CsAcS2 (R3m)

The starting structure is a calculated one from the Alexandria database (agm005114251).

Method
The geometry is from HSE06 (our DFT code, 590 eV cutoff) under symmetry constraints. Values from r2SCAN (our DFT code), the machine-learned potential PET-MAD-S 1.6 and r2SCAN+rVV10 (our DFT code) follow a separate relaxation.

Computing times, on virtual CPUs of a shared AMD EPYC server
Method | k-points | One run
HSE06 (our DFT code) | 7×7×7 | 79 s on 8 CPUs
HSE06 (VASP) | 4×4×4 | not given
r2SCAN (our DFT code) | 7×7×7 | 72 s on 1 CPU
r2SCAN+rVV10 (our DFT code) | 7×7×7 | 41 s on 1 CPU
mBEEF (VASP) | 7×7×7 | not given
PET-MAD-S 1.6 | n/a | under 1 s on 1 CPU
One run is the wall time to compute the 4-atom cell from scratch, at fixed geometry with those k-points, plus any analysis of its bands, orbitals and charges, which differs between methods. Semilocal runs correct the energies, forces and stresses of HSE06 (VASP) for a coarse k-mesh, and a single run's time leaves them out.

Spin-orbit coupling is left out of the properties listed below, though the crystal holds Ac. The formation energy's elemental references include the S8 molecule.

Structure
Trigonal, R3m (No. 160, hexagonal axes), with a = 4.449 Å, c = 24.637 Å
S 3a (0, 0, 0.4330), 3a (0, 0, 0.2277)
Cs 3a (0, 0, 0.0000)
Ac 3a (0, 0, 0.8308)

Properties
Property | Method and value
Band gap (eV) | HSE06 gives 3.78, r2SCAN gives 3.25, r2SCAN+rVV10 gives 3.19
Formation energy (eV/atom) | HSE06 gives −2.050, r2SCAN gives −2.177, PET-MAD-S 1.6 gives −2.174, r2SCAN+rVV10 gives −2.229
Volume per atom (Å³) | HSE06 gives 35.19, r2SCAN gives 35.35, PET-MAD-S 1.6 gives 34.75, r2SCAN+rVV10 gives 34.63
Bulk modulus (GPa) | PET-MAD-S 1.6 gives 35
Harmonic-mean electron mass (m_e) | r2SCAN gives 0.606, r2SCAN+rVV10 gives 0.590
Shear modulus (GPa) | PET-MAD-S 1.6 gives 19
Debye temperature from elasticity (K) | PET-MAD-S 1.6 gives 197

In HSE06 the gap is indirect; the valence edge is mainly S p; the conduction edge is mainly Ac d.

Stability
At 0 K, PBEsol in our DFT code finds no imaginary vibration at the zone centre.